Relaxed structures: Ta3Ni4

In Ta3Ni4, every Ta atom was replaced by V, Zr or Nb. Each began in the structure of Ta3Ni4, and the atoms and the lattice relaxed within its symmetry.

V3Ni4 (I4/mmm), relaxed in PBEsol (VASP):
{"group": "I4/mmm", "cell": {"a": 2.955, "c": 18.363}, "sites": [["Ni", "4e", 0, 0, 0.1409], ["Ni", "4e", 0, 0, 0.432], ["V", "2a", 0, 0, 0], ["V", "4e", 0, 0, 0.2923]]}

Zr3Ni4 (I4/mmm), relaxed in PBEsol (VASP):
{"group": "I4/mmm", "cell": {"a": 3.247, "c": 20.072}, "sites": [["Ni", "4e", 0, 0, 0.1331], ["Ni", "4e", 0, 0, 0.4331], ["Zr", "2a", 0, 0, 0], ["Zr", "4e", 0, 0, 0.3023]]}

V3Ni4 (I4/mmm), held on the lattice of Ta3Ni4, relaxed in r2SCAN (VASP):
{"group": "I4/mmm", "cell": {"a": 3.145, "c": 19.408}, "sites": [["Ni", "4e", 0, 0, 0.1422], ["Ni", "4e", 0, 0, 0.434], ["V", "2a", 0, 0, 0], ["V", "4e", 0, 0, 0.2929]]}

V3Ni4 (I4/mmm), held on the lattice of Ta3Ni4, relaxed in PBEsol (VASP):
{"group": "I4/mmm", "cell": {"a": 3.131, "c": 19.305}, "sites": [["Ni", "4e", 0, 0, 0.1421], ["Ni", "4e", 0, 0, 0.4337], ["V", "2a", 0, 0, 0], ["V", "4e", 0, 0, 0.2928]]}
